Crystal record: Ga6AlN6Sb (R3m)

This crystal was derived from Ga6AlAs6Sb (R3m; itself made from GaAs by substitution) by replacing As by N.

We optimised the atoms and lattice with plane-wave r2SCAN in VASP, keeping the symmetry. For comparison we relaxed it with PBEsol (VASP) and the machine-learned potential PET-MAD-S 1.6.

Computing times, on virtual CPUs of a shared AMD EPYC server
Method | k-points | One run
r2SCAN (VASP) | 11×11×11 | 3.4 min on 16 CPUs
PBEsol (VASP) | 11×11×11 | 3.3 min on 12 CPUs
PET-MAD-S 1.6 | n/a | under 1 s on 1 CPU
One run is the wall time to compute the 14-atom cell from scratch, at fixed geometry with those k-points, plus any analysis of its bands, orbitals and charges, which differs between methods.

An atom moved by 1.3 Å as the cell relaxed, so its bonds may not be those that it was built with. The density of states is a broadened average over interpolated bands, and can be 20% or more from the value at the Fermi level itself.

The crystal is trigonal (R3m). Its primitive cell in POSCAR format:
Ga6AlN6Sb
1.0
0.2755 -2.7275 -1.5827
-0.2755 2.7275 -1.5827
21.7094 3.1114 1.5827
Al Ga N Sb
1 6 6 1
Direct
0.7098 0.8549 0.5647
0.9473 0.9737 0.921
0.5336 0.2668 0.8004
0.1207 0.5604 0.6811
0.2988 0.1494 0.4481
0.8861 0.443 0.3291
0.4726 0.7363 0.2089
0.8867 0.9434 0.8301
0.4743 0.2371 0.7114
0.061 0.5305 0.5915
0.6525 0.8263 0.4788
0.2395 0.1197 0.3592
0.8268 0.4134 0.2402
0.3904 0.6952 0.0856

Property | r2SCAN | PBEsol | PET-MAD-S 1.6
Formation energy (eV/atom) | −0.634 | −0.583 | −0.638
Volume per atom (Å³) | 13.58 | 13.22 | 13.45
Bulk modulus (GPa) | n/a | n/a | 115
Density of states within 0.4 eV of E_F (states/eV per atom) | 0.09 | 0.10 | n/a

It has no band gap in r2SCAN, and the states at the Fermi level are mainly Sb p and Ga p.

At 0 K, PET-MAD-S 1.6 finds it unstable, with imaginary vibration in a supercell of 56 atoms (down to 31i cm⁻¹).